Relaxed structures: In4Te2SeS

Shear strain was applied to In4Te2SeS between [0001] and [1-100]. The strain is the decrease of the right angle between them, in hundredths of a radian. Indices refer to the conventional cell of the ordered crystal (P3m1). Only the atoms relaxed in the strained cells.

In4Te2SeS (P3m1), relaxed in PBE+D3(BJ) (VASP):
{"group": "P3m1", "cell": {"a": 4.149, "c": 16.828}, "sites": [["In", "1a", 0, 0, 0.4181], ["In", "1a", 0, 0, 0.5838], ["In", "1b", "1/3", "2/3", 0.0925], ["In", "1b", "1/3", "2/3", 0.9264], ["S", "1a", 0, 0, 0.1539], ["Se", "1c", "2/3", "1/3", 0.6571], ["Te", "1a", 0, 0, 0.8384], ["Te", "1c", "2/3", "1/3", 0.3299]]}

In4Te2SeS (P3m1), +2.25% shear strain between [0001] and [1-100], relaxed in PBE+D3(BJ) (VASP):
{"group": "Cm", "cell": {"a": 7.188, "b": 4.15, "c": 16.828, "beta": 91.29}, "sites": [["In", "2a", 0.0007, 0, 0.4181], ["In", "2a", 0.0027, 0, 0.5838], ["In", "2a", 0.1636, 0.5, 0.9264], ["In", "2a", 0.1674, 0.5, 0.0925], ["S", "2a", 0.0036, 0, 0.1539], ["Se", "2a", 0.3399, 0, 0.657], ["Te", "2a", 0.3295, 0, 0.33], ["Te", "2a", 0.4926, 0.5, 0.8384]]}

In4Te2SeS (P3m1), +4.5% shear strain between [0001] and [1-100], relaxed in PBE+D3(BJ) (VASP):
{"group": "Cm", "cell": {"a": 7.189, "b": 4.15, "c": 16.831, "beta": 92.58}, "sites": [["In", "2a", 0.0075, 0, 0.4175], ["In", "2a", 0.0144, 0, 0.5832], ["In", "2a", 0.1509, 0.5, 0.927], ["In", "2a", 0.1625, 0.5, 0.0931], ["S", "2a", 0.0017, 0, 0.1544], ["Se", "2a", 0.3555, 0, 0.6563], ["Te", "2a", 0.3317, 0, 0.3294], ["Te", "2a", 0.4758, 0.5, 0.839]]}

In4Te2SeS (P3m1), +6.75% shear strain between [0001] and [1-100], relaxed in PBE+D3(BJ) (VASP):
{"group": "Cm", "cell": {"a": 7.191, "b": 4.15, "c": 16.837, "beta": 93.87}, "sites": [["In", "2a", 0.0235, 0, 0.4165], ["In", "2a", 0.0439, 0, 0.5822], ["In", "2a", 0.1216, 0.5, 0.9281], ["In", "2a", 0.1473, 0.5, 0.0943], ["S", "2a", 0.49, 0.5, 0.1554], ["Se", "2a", 0.3893, 0, 0.6552], ["Te", "2a", 0.3428, 0, 0.3283], ["Te", "2a", 0.4417, 0.5, 0.84]]}
